Relaxed structures: HfTiZr2O2

Hydrostatic pressure was applied to HfTiZr2O2. The atoms and the lattice relaxed at each pressure.

HfTiZr2O2 (P1), relaxed in HSE06:
12
Lattice="1.5869 -2.7496 5.0765 1.5884 -2.7492 -5.0768 6.3537 0.0017 -0.0009" pbc="T T T"
Ti 7.929 -2.75 -5.046
Zr 3.167 -3.673 -2.684
Hf 6.37 -3.658 -2.639
O 4.691 -4.651 -1.298
O 8.005 -4.518 -1.268
O 3.063 -1.87 -1.29
O 6.462 -1.795 -1.277
Zr 6.367 -5.491 -0.006
Ti 7.934 -2.753 0.025
Zr 4.776 -2.738 -0.01
Hf 3.163 -3.673 2.372
Zr 6.364 -3.658 2.461

HfTiZr2O2 (P1), relaxed in HSE03:
12
Lattice="1.5883 -2.7517 5.0758 1.5906 -2.7518 -5.0766 6.3605 0.0016 -0.0013" pbc="T T T"
Ti 7.939 -2.752 -5.052
Zr 3.171 -3.676 -2.682
Hf 6.377 -3.661 -2.636
O 4.696 -4.656 -1.298
O 8.014 -4.522 -1.267
O 3.066 -1.872 -1.29
O 6.47 -1.795 -1.276
Zr 6.374 -5.496 -0.009
Ti 7.944 -2.755 0.018
Zr 4.782 -2.741 -0.013
Hf 3.166 -3.676 2.373
Zr 6.37 -3.661 2.464

HfTiZr2O2 (P1), at 1.5 GPa, relaxed in r2SCAN:
12
Lattice="1.5857 -2.7497 5.0848 1.5914 -2.7485 -5.0859 6.3533 -0.0004 -0.0035" pbc="T T T"
Ti 7.932 -2.751 -5.065
Zr 3.168 -3.673 -2.694
Hf 6.37 -3.659 -2.64
O 4.699 -4.654 -1.303
O 8.001 -4.516 -1.272
O 3.06 -1.867 -1.294
O 6.467 -1.798 -1.282
Zr 6.372 -5.491 -0.002
Ti 7.937 -2.755 0.014
Zr 4.779 -2.737 -0.006
Hf 3.161 -3.674 2.372
Zr 6.361 -3.661 2.468

HfTiZr2O2 (P1), at 1.5 GPa, relaxed in PBEsol:
12
Lattice="1.5787 -2.7484 4.9958 1.5936 -2.743 -4.9974 6.3415 -0.0018 -0.0092" pbc="T T T"
Zr 3.161 -3.669 -2.626
Hf 6.358 -3.655 -2.571
O 4.693 -4.643 -1.28
O 3.068 -1.863 -1.271
O 6.447 -1.793 -1.252
O 7.991 -4.52 -1.245
Ti 7.926 -2.752 -0.033
Zr 4.773 -2.737 -0.028
Hf 3.15 -3.672 2.346
Zr 6.345 -3.658 2.448
Ti 7.912 -2.751 4.968
Zr 4.769 -2.741 4.973

HfTiZr2O2 (P1), at 1.5 GPa, relaxed in HSE06:
12
Lattice="1.5826 -2.7422 5.0623 1.5851 -2.7421 -5.063 6.3375 0.0013 -0.0015" pbc="T T T"
Ti 7.909 -2.742 -5.033
Zr 3.16 -3.664 -2.679
Hf 6.354 -3.649 -2.632
O 4.679 -4.639 -1.295
O 7.985 -4.507 -1.264
O 3.056 -1.866 -1.287
O 6.446 -1.789 -1.273
Zr 6.351 -5.476 -0.006
Zr 4.764 -2.731 -0.01
Ti 7.914 -2.745 0.024
Hf 3.155 -3.664 2.363
Zr 6.347 -3.649 2.454

HfTiZr2O2 (P1), at 1.5 GPa, relaxed in HSE03:
12
Lattice="1.5839 -2.7443 5.0617 1.5868 -2.7444 -5.0627 6.3438 0.0015 -0.0018" pbc="T T T"
Ti 7.918 -2.745 -5.039
Zr 3.162 -3.667 -2.677
Hf 6.36 -3.652 -2.629
O 4.684 -4.643 -1.295
O 7.994 -4.511 -1.263
O 3.058 -1.868 -1.286
O 6.453 -1.79 -1.272
Zr 6.358 -5.481 -0.009
Zr 4.77 -2.733 -0.013
Ti 7.923 -2.748 0.018
Hf 3.158 -3.667 2.365
Zr 6.353 -3.652 2.457

HfTiZr2O2 (P1), at 3 GPa, relaxed in r2SCAN:
12
Lattice="1.5812 -2.7421 5.0716 1.5874 -2.7409 -5.073 6.3361 -0.0007 -0.0038" pbc="T T T"
Ti 7.911 -2.744 -5.053
Zr 3.16 -3.663 -2.689
Hf 6.353 -3.649 -2.633
O 4.686 -4.641 -1.3
O 7.98 -4.504 -1.268
O 3.052 -1.863 -1.291
O 6.45 -1.793 -1.278
Zr 6.355 -5.476 -0.002
Zr 4.766 -2.73 -0.006
Ti 7.915 -2.747 0.014
Hf 3.153 -3.664 2.364
Zr 6.344 -3.651 2.462

HfTiZr2O2 (P1), at 3 GPa, relaxed in PBEsol:
12
Lattice="1.5742 -2.7409 4.9835 1.5895 -2.7353 -4.9853 6.3242 -0.0019 -0.0095" pbc="T T T"
Zr 3.152 -3.659 -2.622
Hf 6.34 -3.645 -2.565
O 4.68 -4.63 -1.277
O 3.059 -1.859 -1.268
O 7.97 -4.507 -1.242
O 6.43 -1.787 -1.249
Zr 4.76 -2.729 -0.028
Ti 7.904 -2.745 -0.032
Hf 3.141 -3.662 2.338
Zr 6.327 -3.648 2.442
Zr 4.755 -2.734 4.962
Ti 7.89 -2.744 4.956

HfTiZr2O2 (P1), at 3 GPa, relaxed in HSE06:
12
Lattice="1.5783 -2.7353 5.0495 1.581 -2.7347 -5.05 6.3208 0.0012 -0.0016" pbc="T T T"
Ti 7.888 -2.735 -5.021
Zr 3.151 -3.654 -2.674
Hf 6.337 -3.64 -2.625
O 4.667 -4.627 -1.292
O 7.965 -4.496 -1.26
O 3.048 -1.861 -1.284
O 6.429 -1.784 -1.269
Zr 6.335 -5.462 -0.005
Zr 4.752 -2.724 -0.01
Ti 7.893 -2.738 0.023
Hf 3.147 -3.654 2.356
Zr 6.331 -3.64 2.448

HfTiZr2O2 (P1), at 3 GPa, relaxed in HSE03:
12
Lattice="1.5796 -2.7373 5.0489 1.5827 -2.737 -5.0497 6.3269 0.0014 -0.0019" pbc="T T T"
Ti 7.897 -2.738 -5.027
Zr 3.154 -3.657 -2.671
Hf 6.343 -3.642 -2.622
O 4.671 -4.631 -1.292
O 7.973 -4.499 -1.259
O 3.05 -1.863 -1.283
O 6.436 -1.785 -1.267
Zr 6.341 -5.466 -0.008
Zr 4.757 -2.726 -0.013
Ti 7.901 -2.741 0.017
Hf 3.149 -3.657 2.357
Zr 6.336 -3.643 2.451

HfTiZr2O2 (P1), at 4.5 GPa, relaxed in r2SCAN:
12
Lattice="1.5769 -2.7349 5.059 1.5837 -2.7336 -5.0604 6.3193 -0.0011 -0.0042" pbc="T T T"
Ti 7.89 -2.737 -5.041
Zr 3.152 -3.654 -2.685
Hf 6.336 -3.64 -2.627
O 4.673 -4.629 -1.297
O 7.96 -4.493 -1.264
O 3.044 -1.859 -1.287
O 6.433 -1.788 -1.274
Zr 6.338 -5.461 -0.001
Zr 4.754 -2.723 -0.006
Ti 7.894 -2.741 0.014
Hf 3.144 -3.655 2.356
Zr 6.327 -3.642 2.455

HfTiZr2O2 (P1), at 4.5 GPa, relaxed in PBEsol:
12
Lattice="1.5698 -2.7336 4.9717 1.5857 -2.728 -4.9736 6.3074 -0.002 -0.0098" pbc="T T T"
Zr 3.144 -3.649 -2.619
Hf 6.324 -3.636 -2.56
O 4.667 -4.617 -1.274
O 3.051 -1.854 -1.265
O 7.95 -4.495 -1.238
O 6.413 -1.782 -1.246
Zr 4.747 -2.722 -0.027
Ti 7.883 -2.738 -0.031
Hf 3.133 -3.652 2.331
Zr 6.31 -3.639 2.435
Ti 7.869 -2.737 4.945
Zr 4.743 -2.727 4.951

HfTiZr2O2 (P1), at 4.5 GPa, relaxed in HSE06:
12
Lattice="1.5742 -2.7283 5.0372 1.577 -2.7277 -5.0377 6.3047 0.0013 -0.0017" pbc="T T T"
Ti 7.868 -2.728 -5.01
Zr 3.143 -3.645 -2.669
Hf 6.321 -3.63 -2.618
O 4.654 -4.615 -1.289
O 7.946 -4.484 -1.255
O 3.04 -1.857 -1.28
O 6.413 -1.779 -1.264
Zr 6.318 -5.448 -0.004
Zr 4.74 -2.717 -0.009
Ti 7.873 -2.732 0.023
Hf 3.139 -3.645 2.348
Zr 6.314 -3.631 2.442

HfTiZr2O2 (P1), at 4.5 GPa, relaxed in HSE03:
12
Lattice="1.5754 -2.7303 5.0366 1.5786 -2.7298 -5.0373 6.3105 0.0015 -0.002" pbc="T T T"
Ti 7.876 -2.731 -5.015
Zr 3.146 -3.647 -2.667
Hf 6.326 -3.633 -2.615
O 4.658 -4.619 -1.289
O 7.954 -4.487 -1.254
O 3.042 -1.858 -1.28
O 6.419 -1.779 -1.263
Zr 6.325 -5.452 -0.007
Zr 4.745 -2.719 -0.012
Ti 7.881 -2.734 0.017
Hf 3.141 -3.648 2.35
Zr 6.319 -3.633 2.445

HfTiZr2O2 (P1), at 6 GPa, relaxed in r2SCAN:
12
Lattice="1.5727 -2.7278 5.0468 1.5798 -2.7264 -5.0483 6.303 -0.0011 -0.0044" pbc="T T T"
Ti 7.87 -2.73 -5.03
Zr 3.143 -3.645 -2.68
Hf 6.319 -3.631 -2.62
O 4.661 -4.617 -1.294
O 7.941 -4.481 -1.26
O 3.036 -1.854 -1.284
O 6.417 -1.782 -1.27
Zr 6.322 -5.447 -0.001
Zr 4.742 -2.715 -0.005
Ti 7.874 -2.733 0.014
Hf 3.136 -3.645 2.349
Zr 6.311 -3.633 2.449

HfTiZr2O2 (P1), at 6 GPa, relaxed in PBEsol:
12
Lattice="1.5655 -2.7267 4.9603 1.5819 -2.7208 -4.9623 6.2911 -0.0021 -0.0101" pbc="T T T"
Zr 3.136 -3.639 -2.615
Hf 6.307 -3.626 -2.555
O 4.655 -4.606 -1.272
O 3.043 -1.85 -1.262
O 7.93 -4.483 -1.235
O 6.397 -1.777 -1.242
Zr 4.735 -2.715 -0.026
Ti 7.863 -2.731 -0.031
Hf 3.124 -3.643 2.323
Zr 6.294 -3.629 2.429
Zr 4.73 -2.72 4.941
Ti 7.848 -2.73 4.934

HfTiZr2O2 (P1), at 6 GPa, relaxed in HSE06:
12
Lattice="1.5703 -2.7218 5.0253 1.5731 -2.7208 -5.0256 6.2891 0.0014 -0.0017" pbc="T T T"
Ti 7.848 -2.722 -4.998
Zr 3.135 -3.636 -2.664
Hf 6.305 -3.622 -2.611
O 4.642 -4.603 -1.286
O 7.927 -4.473 -1.251
O 3.033 -1.853 -1.277
O 6.397 -1.774 -1.26
Zr 6.303 -5.434 -0.004
Zr 4.728 -2.71 -0.009
Ti 7.853 -2.725 0.023
Hf 3.131 -3.636 2.341
Zr 6.299 -3.622 2.437

HfTiZr2O2 (P1), at 6 GPa, relaxed in HSE03:
12
Lattice="1.5714 -2.7237 5.0246 1.5747 -2.7229 -5.0252 6.2947 0.0015 -0.002" pbc="T T T"
Ti 7.856 -2.724 -5.004
Zr 3.138 -3.638 -2.662
Hf 6.31 -3.624 -2.608
O 4.646 -4.607 -1.285
O 7.935 -4.476 -1.25
O 3.035 -1.854 -1.277
O 6.403 -1.774 -1.259
Zr 6.309 -5.438 -0.006
Zr 4.733 -2.712 -0.011
Ti 7.861 -2.727 0.017
Hf 3.133 -3.639 2.343
Zr 6.303 -3.624 2.44
